Relaxed structures: Bi2Se3

In Bi2Se3, every Se atom was replaced by S or Te. Each began in the structure of Bi2Se3, and the atoms and the lattice relaxed within its symmetry.

Bi2Se3 (Pnma), relaxed in r2SCAN+rVV10 (VASP):
{"group": "Pnma", "cell": {"a": 11.952, "b": 4.122, "c": 11.527}, "sites": [["Bi", "4c", 0.0137, 0.25, 0.3286], ["Bi", "4c", 0.1558, 0.75, 0.0379], ["Se", "4c", 0.0535, 0.25, 0.8667], ["Se", "4c", 0.1255, 0.75, 0.4468], ["Se", "4c", 0.2163, 0.25, 0.1974]]}

Bi2S3 (Pnma), relaxed in r2SCAN+rVV10 (VASP):
{"group": "Pnma", "cell": {"a": 11.344, "b": 3.985, "c": 11.056}, "sites": [["Bi", "4c", 0.0122, 0.25, 0.3255], ["Bi", "4c", 0.1615, 0.75, 0.0323], ["S", "4c", 0.0493, 0.25, 0.871], ["S", "4c", 0.1218, 0.75, 0.443], ["S", "4c", 0.2147, 0.25, 0.1936]]}

Bi2Te3 (Pnma), relaxed in PBE+D3(BJ) (VASP):
{"group": "Pnma", "cell": {"a": 12.487, "b": 4.336, "c": 12.25}, "sites": [["Bi", "4c", 0.0017, 0.25, 0.3305], ["Bi", "4c", 0.1566, 0.75, 0.042], ["Te", "4c", 0.0613, 0.25, 0.8635], ["Te", "4c", 0.1294, 0.75, 0.4461], ["Te", "4c", 0.2209, 0.25, 0.2043]]}

Bi2Te3 (Pnma), relaxed in r2SCAN+rVV10 (VASP):
{"group": "Pnma", "cell": {"a": 13.124, "b": 4.354, "c": 12.317}, "sites": [["Bi", "4c", 0.0186, 0.25, 0.3318], ["Bi", "4c", 0.1461, 0.75, 0.0424], ["Te", "4c", 0.0575, 0.25, 0.8607], ["Te", "4c", 0.1293, 0.75, 0.4531], ["Te", "4c", 0.2155, 0.25, 0.1995]]}

Bi2S3 (Pnma), held on the lattice of Bi2Se3, relaxed in PBE+D3(BJ) (VASP):
{"group": "Pnma", "cell": {"a": 11.657, "b": 4.12, "c": 11.429}, "sites": [["Bi", "4c", 0.0201, 0.25, 0.3258], ["Bi", "4c", 0.1523, 0.75, 0.0336], ["S", "4c", 0.0511, 0.25, 0.873], ["S", "4c", 0.1183, 0.75, 0.4404], ["S", "4c", 0.2082, 0.25, 0.1872]]}

Bi2S3 (Pnma), held on the lattice of Bi2Se3, relaxed in r2SCAN+rVV10 (VASP):
{"group": "Pnma", "cell": {"a": 11.951, "b": 4.122, "c": 11.528}, "sites": [["Bi", "4c", 0.0253, 0.25, 0.326], ["Bi", "4c", 0.1473, 0.75, 0.0337], ["S", "4c", 0.0499, 0.25, 0.875], ["S", "4c", 0.1178, 0.75, 0.4395], ["S", "4c", 0.2029, 0.25, 0.1854]]}
